Relaxed structures: Mg2SnGeO6

One point defect at a time was put into Mg2SnGeO6: Mg vacancy (site 1 of 2); Sn-on-Ge antisite. The perfect cell has 40 atoms. Its lattice was held, and the atoms relaxed.

A neutral Mg vacancy (site 1 of 2) in Mg2SnGeO6 (R3), 40-atom cell, spin-polarized, relaxed in PBE (VASP):
{"group": "R3", "cell": {"a": 10.36, "c": 14.019}, "sites": [["Ge", "3a", 0, 0, 0.1505], ["Ge", "9b", 0.0023, 0.5006, 0.1509], ["Mg", "3a", 0, 0, 0.358], ["Mg", "9b", 0.0026, 0.5001, 0.6425], ["Mg", "9b", 0.0047, 0.5046, 0.3585], ["O", "9b", 0.0181, 0.8489, 0.0859], ["O", "9b", 0.0184, 0.3486, 0.0842], ["O", "9b", 0.02, 0.686, 0.5816], ["O", "9b", 0.0268, 0.2044, 0.58], ["O", "9b", 0.1466, 0.0041, 0.2457], ["O", "9b", 0.1548, 0.6701, 0.0888], ["O", "9b", 0.1672, 0.4807, 0.5774], ["O", "9b", 0.1748, 0.1577, 0.7554], ["Sn", "3a", 0, 0, 0.837], ["Sn", "9b", 0.0019, 0.5017, 0.853]]}

A neutral Sn-on-Ge antisite in Mg2SnGeO6 (R3), 40-atom cell, relaxed in PBE (VASP):
{"group": "R3", "cell": {"a": 10.36, "c": 14.019}, "sites": [["Ge", "9b", 0.1671, 0.8328, 0.4845], ["Mg", "3a", 0, 0, 0.3597], ["Mg", "3a", 0, 0, 0.6437], ["Mg", "9b", 0.0003, 0.5005, 0.6425], ["Mg", "9b", 0.0041, 0.5028, 0.3571], ["O", "9b", 0.0003, 0.8194, 0.4199], ["O", "9b", 0.0024, 0.1526, 0.2498], ["O", "9b", 0.0166, 0.3479, 0.0876], ["O", "9b", 0.0211, 0.8368, 0.0811], ["O", "9b", 0.0227, 0.6868, 0.578], ["O", "9b", 0.0249, 0.1866, 0.5802], ["O", "9b", 0.164, 0.1466, 0.7522], ["O", "9b", 0.1653, 0.4775, 0.58], ["Sn", "3a", 0, 0, 0.1474], ["Sn", "3a", 0, 0, 0.8527], ["Sn", "9b", 0.1698, 0.8302, 0.186]]}
